Relaxed structures: La2BiO2

In La2BiO2, one O atom in 10 was replaced by C, Cl or Se. All runs used one cell of 25 atoms, in which the atoms and the lattice relaxed.

La2BiO2 (I4/mmm), relaxed in r2SCAN+rVV10 (our DFT code):
{"group": "I4/mmm", "cell": {"a": 4.061, "c": 14.123}, "sites": [["Bi", "2a", 0, 0, 0], ["La", "4e", 0, 0, 0.3361], ["O", "4d", 0, 0.5, 0.25]]}

La2BiO2 (I4/mmm), relaxed in HSEsol (our DFT code):
{"group": "I4/mmm", "cell": {"a": 4.028, "c": 14.089}, "sites": [["Bi", "2a", 0, 0, 0], ["La", "4e", 0, 0, 0.3355], ["O", "4d", 0, 0.5, 0.25]]}

La2BiO2 (I4/mmm), relaxed in LDA (CP2K):
{"group": "I4/mmm", "cell": {"a": 4.019, "c": 13.949}, "sites": [["Bi", "2a", 0, 0, 0], ["La", "4e", 0, 0, 0.3369], ["O", "4d", 0, 0.5, 0.25]]}

C substituting for O in La2BiO2 (I4/mmm), 1 in 10, relaxed in r2SCAN (our DFT code):
25
Lattice="-4.0846 -8.2679 -0.0013 8.1374 -4.118 0.0167 -2.014 6.188 7.372" pbc="T T T"
Bi 4.022 -8.301 0.026
Bi 0.419 -4.11 0.006
La -2.051 -6.219 2.523
La 2.011 -6.194 2.507
La -2.005 -2.096 2.455
La 2.062 -2.063 2.548
La 6.075 -2.016 2.472
O 4.103 -6.196 3.589
O -1.971 -0.056 3.558
O 2.052 -8.204 3.692
O -0.03 -6.19 3.724
O 1.984 -4.196 3.741
O -2.015 -4.126 3.66
C 4.096 -2.038 3.731
O 1.983 0.051 3.737
O -0.001 2.078 3.7
O -0.034 -2.111 3.777
La -4.078 -4.115 4.833
La 0.003 -4.143 4.914
La 4.098 -4.104 4.863
La 4.07 -0.051 4.94
La -0.027 0.004 4.87
Bi -2.446 -2.071 7.368
Bi -5.677 -2.017 7.36
Bi 1.627 2.022 7.361

C substituting for O in La2BiO2 (I4/mmm), 1 in 10, relaxed in r2SCAN+rVV10 (our DFT code):
25
Lattice="-4.0544 -8.2285 -0.0014 8.0842 -4.1018 0.0103 -2.007 6.1624 7.2903" pbc="T T T"
Bi 3.989 -8.267 0.016
Bi 0.376 -4.085 0.003
La -1.991 -2.079 2.4
La 6.034 -2.01 2.419
La -2.036 -6.186 2.472
La 1.994 -6.166 2.457
La 2.039 -2.054 2.507
O 4.075 -6.165 3.544
O -1.964 -0.051 3.518
O 2.036 -8.168 3.642
O -2.003 -4.105 3.608
O -0.031 -6.162 3.683
O 1.97 -4.174 3.697
O -0.036 -2.098 3.736
C 4.066 -2.029 3.696
O 1.97 0.05 3.691
O -0.005 2.068 3.656
La -4.049 -4.093 4.788
La 4.071 -4.093 4.825
La -0.031 0.002 4.833
La -0.004 -4.126 4.88
La 4.044 -0.037 4.906
Bi -2.368 -2.059 7.288
Bi -5.678 -2.031 7.273
Bi 1.646 2.03 7.279

C substituting for O in La2BiO2 (I4/mmm), 1 in 10, relaxed in HSEsol (our DFT code):
25
Lattice="-4.0456 -8.1366 0.0018 8.0561 -4.0509 0.0142 -1.9959 6.0875 7.3283" pbc="T T T"
Bi 3.998 -8.221 0.021
Bi 0.397 -4.037 0.004
La -1.979 -2.066 2.439
La -2.037 -6.121 2.517
La 1.986 -6.096 2.485
La 2.04 -2.029 2.543
La 6.011 -1.985 2.463
O -1.947 -0.059 3.542
O 4.061 -6.097 3.551
O -1.999 -4.06 3.646
O 2.031 -8.068 3.674
O -0.031 -6.094 3.691
O 1.96 -4.135 3.716
C 4.05 -2.005 3.702
O 1.957 0.052 3.723
O -0.003 2.045 3.688
O -0.038 -2.08 3.761
La -4.042 -4.043 4.803
La 4.057 -4.037 4.822
La -0.031 0.004 4.848
La 0.001 -4.085 4.886
La 4.029 -0.056 4.906
Bi -2.421 -2.056 7.329
Bi -5.611 -1.961 7.318
Bi 1.595 2.033 7.318

C substituting for O in La2BiO2 (I4/mmm), 1 in 10, relaxed in HSE06 (our DFT code):
25
Lattice="-4.09 -8.2081 -0.0011 8.1445 -4.0864 0.0202 -2.0125 6.1409 7.4274" pbc="T T T"
Bi 4.035 -8.234 0.028
La 2.015 -6.146 2.541
La -2.002 -2.081 2.498
La 6.074 -2.001 2.519
La -2.057 -6.178 2.559
La 2.072 -2.048 2.592
O 4.108 -6.149 3.61
O -1.965 -0.058 3.598
O 2.058 -8.135 3.727
O -0.032 -6.142 3.734
O -2.018 -4.097 3.696
O 0.003 2.065 3.73
O 1.984 -4.17 3.775
O -0.035 -2.098 3.811
C 4.098 -2.024 3.754
O 1.979 0.054 3.77
La -4.087 -4.082 4.851
La 0.003 -4.117 4.931
La 4.1 -4.064 4.883
La -0.025 0.009 4.896
La 4.073 -0.062 4.954
Bi -2.464 -2.086 7.428
Bi -5.659 -2.014 7.417
Bi 1.613 2.014 7.415
Bi -1.581 2.068 7.43

Cl substituting for O in La2BiO2 (I4/mmm), 1 in 10, relaxed in r2SCAN (our DFT code):
{"group": "I-4", "cell": {"a": 9.26, "c": 14.09}, "sites": [["Bi", "2a", 0, 0, 0], ["Bi", "8g", 0.0777, 0.3153, 0.5008], ["Cl", "2d", 0, 0.5, 0.75], ["La", "4e", 0, 0, 0.3347], ["La", "8g", 0.1048, 0.3005, 0.1654], ["La", "8g", 0.1118, 0.2725, 0.8481], ["O", "2c", 0, 0.5, 0.25], ["O", "8g", 0.0965, 0.8, 0.2485], ["O", "8g", 0.1003, 0.8016, 0.7494]]}

Cl substituting for O in La2BiO2 (I4/mmm), 1 in 10, relaxed in PBEsol (our DFT code):
{"group": "I-4", "cell": {"a": 9.151, "c": 13.898}, "sites": [["Bi", "2a", 0, 0, 0], ["Bi", "8g", 0.0819, 0.3114, 0.5013], ["Cl", "2d", 0, 0.5, 0.75], ["La", "4e", 0, 0, 0.3357], ["La", "8g", 0.105, 0.3008, 0.1645], ["La", "8g", 0.1121, 0.2738, 0.8482], ["O", "2c", 0, 0.5, 0.25], ["O", "8g", 0.0958, 0.7999, 0.2487], ["O", "8g", 0.1002, 0.8002, 0.7494]]}

Cl substituting for O in La2BiO2 (I4/mmm), 1 in 10, relaxed in r2SCAN+rVV10 (our DFT code):
{"group": "I-4", "cell": {"a": 9.22, "c": 13.986}, "sites": [["Bi", "2a", 0, 0, 0], ["Bi", "8g", 0.0792, 0.3146, 0.5011], ["Cl", "2d", 0, 0.5, 0.75], ["La", "4e", 0, 0, 0.3359], ["La", "8g", 0.1049, 0.3004, 0.1647], ["La", "8g", 0.1119, 0.2727, 0.8485], ["O", "2c", 0, 0.5, 0.25], ["O", "8g", 0.0962, 0.8001, 0.2489], ["O", "8g", 0.1002, 0.801, 0.7491]]}

Cl substituting for O in La2BiO2 (I4/mmm), 1 in 10, relaxed in HSEsol (our DFT code):
{"group": "I-4", "cell": {"a": 9.147, "c": 13.943}, "sites": [["Bi", "2a", 0, 0, 0], ["Bi", "8g", 0.075, 0.3219, 0.5009], ["Cl", "2d", 0, 0.5, 0.75], ["La", "4e", 0, 0, 0.3356], ["La", "8g", 0.1044, 0.2999, 0.1655], ["La", "8g", 0.1108, 0.2721, 0.848], ["O", "2c", 0, 0.5, 0.25], ["O", "8g", 0.096, 0.8005, 0.2496], ["O", "8g", 0.0998, 0.801, 0.7485]]}

Cl substituting for O in La2BiO2 (I4/mmm), 1 in 10, relaxed in HSE06 (our DFT code):
{"group": "I-4", "cell": {"a": 9.246, "c": 14.095}, "sites": [["Bi", "2a", 0, 0, 0], ["Bi", "8g", 0.0728, 0.3269, 0.5006], ["Cl", "2d", 0, 0.5, 0.75], ["La", "4e", 0, 0, 0.3345], ["La", "8g", 0.1039, 0.2997, 0.1665], ["La", "8g", 0.1102, 0.2712, 0.8475], ["O", "2c", 0, 0.5, 0.25], ["O", "8g", 0.0965, 0.8006, 0.2497], ["O", "8g", 0.0997, 0.8021, 0.7484]]}

Cl substituting for O in La2BiO2 (I4/mmm), 1 in 10, relaxed in LDA (CP2K):
{"group": "I-4", "cell": {"a": 9.116, "c": 13.806}, "sites": [["Bi", "2a", 0, 0, 0], ["Bi", "8g", 0.0844, 0.3083, 0.5015], ["Cl", "2d", 0, 0.5, 0.75], ["La", "4e", 0, 0, 0.3364], ["La", "8g", 0.1053, 0.3012, 0.1635], ["La", "8g", 0.1123, 0.2743, 0.849], ["O", "2c", 0, 0.5, 0.25], ["O", "8g", 0.0952, 0.7995, 0.2486], ["O", "8g", 0.0999, 0.7994, 0.7499]]}

Se substituting for O in La2BiO2 (I4/mmm), 1 in 10, relaxed in r2SCAN (our DFT code):
{"group": "I-4", "cell": {"a": 9.297, "c": 14.365}, "sites": [["Bi", "2a", 0, 0, 0], ["Bi", "8g", 0.0848, 0.3007, 0.5005], ["La", "4e", 0, 0, 0.3315], ["La", "8g", 0.1034, 0.3012, 0.1667], ["La", "8g", 0.1151, 0.274, 0.8454], ["O", "2c", 0, 0.5, 0.25], ["O", "8g", 0.0983, 0.7969, 0.2488], ["O", "8g", 0.1028, 0.81, 0.7517], ["Se", "2d", 0, 0.5, 0.75]]}

Se substituting for O in La2BiO2 (I4/mmm), 1 in 10, relaxed in PBEsol (our DFT code):
{"group": "I-4", "cell": {"a": 9.19, "c": 14.149}, "sites": [["Bi", "2a", 0, 0, 0], ["Bi", "8g", 0.0862, 0.3016, 0.5013], ["La", "4e", 0, 0, 0.3329], ["La", "8g", 0.1032, 0.3012, 0.1658], ["La", "8g", 0.115, 0.2741, 0.8459], ["O", "2c", 0, 0.5, 0.25], ["O", "8g", 0.0974, 0.7971, 0.2496], ["O", "8g", 0.1025, 0.8085, 0.7513], ["Se", "2d", 0, 0.5, 0.75]]}

Se substituting for O in La2BiO2 (I4/mmm), 1 in 10, relaxed in r2SCAN+rVV10 (our DFT code):
{"group": "I-4", "cell": {"a": 9.256, "c": 14.254}, "sites": [["Bi", "2a", 0, 0, 0], ["Bi", "8g", 0.0854, 0.3019, 0.5009], ["La", "4e", 0, 0, 0.3327], ["La", "8g", 0.1033, 0.3012, 0.1659], ["La", "8g", 0.1149, 0.2738, 0.846], ["O", "2c", 0, 0.5, 0.25], ["O", "8g", 0.098, 0.797, 0.2493], ["O", "8g", 0.1026, 0.8095, 0.7515], ["Se", "2d", 0, 0.5, 0.75]]}

Se substituting for O in La2BiO2 (I4/mmm), 1 in 10, relaxed in HSEsol (our DFT code):
{"group": "I-4", "cell": {"a": 9.182, "c": 14.22}, "sites": [["Bi", "2a", 0, 0, 0], ["Bi", "8g", 0.0839, 0.3038, 0.5009], ["La", "4e", 0, 0, 0.3322], ["La", "8g", 0.1032, 0.3011, 0.1665], ["La", "8g", 0.1147, 0.2735, 0.8453], ["O", "2c", 0, 0.5, 0.25], ["O", "8g", 0.0977, 0.797, 0.2495], ["O", "8g", 0.1024, 0.8093, 0.7514], ["Se", "2d", 0, 0.5, 0.75]]}

Se substituting for O in La2BiO2 (I4/mmm), 1 in 10, relaxed in HSE06 (our DFT code):
{"group": "I-4", "cell": {"a": 9.272, "c": 14.388}, "sites": [["Bi", "2a", 0, 0, 0], ["Bi", "8g", 0.0834, 0.302, 0.5006], ["La", "4e", 0, 0, 0.3308], ["La", "8g", 0.1032, 0.3011, 0.1673], ["La", "8g", 0.1152, 0.2738, 0.8449], ["O", "2c", 0, 0.5, 0.25], ["O", "8g", 0.0984, 0.7968, 0.2488], ["O", "8g", 0.1027, 0.8101, 0.7516], ["Se", "2d", 0, 0.5, 0.75]]}

Se substituting for O in La2BiO2 (I4/mmm), 1 in 10, relaxed in LDA (CP2K):
{"group": "I-4", "cell": {"a": 9.156, "c": 14.058}, "sites": [["Bi", "2a", 0, 0, 0], ["Bi", "8g", 0.0874, 0.3008, 0.5013], ["La", "4e", 0, 0, 0.3338], ["La", "8g", 0.1031, 0.3014, 0.1648], ["La", "8g", 0.115, 0.2742, 0.8464], ["O", "2c", 0, 0.5, 0.25], ["O", "8g", 0.0969, 0.7969, 0.25], ["O", "8g", 0.1023, 0.8078, 0.7515], ["Se", "2d", 0, 0.5, 0.75]]}
